Relaxed structures: SbVSe4

Biaxial strain was applied to SbVSe4 in the (0001) plane. Positive strain is tensile. Indices refer to the conventional cell of the ordered crystal (P-6m2). The atoms and the rest of the lattice relaxed, so that the only stress is the imposed one.

SbVSe4 (P-6m2), -2% biaxial strain in the (0001) plane, spin-polarized, relaxed in PBE+D3(BJ) (VASP):
{"group": "P-6m2", "cell": {"a": 3.399, "c": 13.011}, "sites": [["Sb", "1d", "1/3", "2/3", 0.5], ["Se", "2g", 0, 0, 0.3497], ["Se", "2h", "1/3", "2/3", 0.1204], ["V", "1a", 0, 0, 0]]}

SbVSe4 (P-6m2), -1% biaxial strain in the (0001) plane, spin-polarized, relaxed in PBE+D3(BJ) (VASP):
{"group": "P-6m2", "cell": {"a": 3.434, "c": 12.921}, "sites": [["Sb", "1d", "1/3", "2/3", 0.5], ["Se", "2g", 0, 0, 0.3505], ["Se", "2h", "1/3", "2/3", 0.1206], ["V", "1a", 0, 0, 0]]}

SbVSe4 (P-6m2), +1% biaxial strain in the (0001) plane, spin-polarized, relaxed in PBE+D3(BJ) (VASP):
{"group": "P-6m2", "cell": {"a": 3.503, "c": 12.738}, "sites": [["Sb", "1d", "1/3", "2/3", 0.5], ["Se", "2g", 0, 0, 0.3502], ["Se", "2h", "1/3", "2/3", 0.1209], ["V", "1a", 0, 0, 0]]}

SbVSe4 (P-6m2), +2% biaxial strain in the (0001) plane, spin-polarized, relaxed in PBE+D3(BJ) (VASP):
{"group": "P-6m2", "cell": {"a": 3.538, "c": 12.602}, "sites": [["Sb", "1d", "1/3", "2/3", 0.5], ["Se", "2g", 0, 0, 0.3496], ["Se", "2h", "1/3", "2/3", 0.1213], ["V", "1a", 0, 0, 0]]}

SbVSe4 (P-6m2), +2% biaxial strain in the (0001) plane, other dimensions held, spin-polarized, relaxed in PBE+D3(BJ) (VASP):
{"group": "P-6m2", "cell": {"a": 3.538, "c": 12.836}, "sites": [["Sb", "1d", "1/3", "2/3", 0.5], ["Se", "2g", 0, 0, 0.352], ["Se", "2h", "1/3", "2/3", 0.1196], ["V", "1a", 0, 0, 0]]}
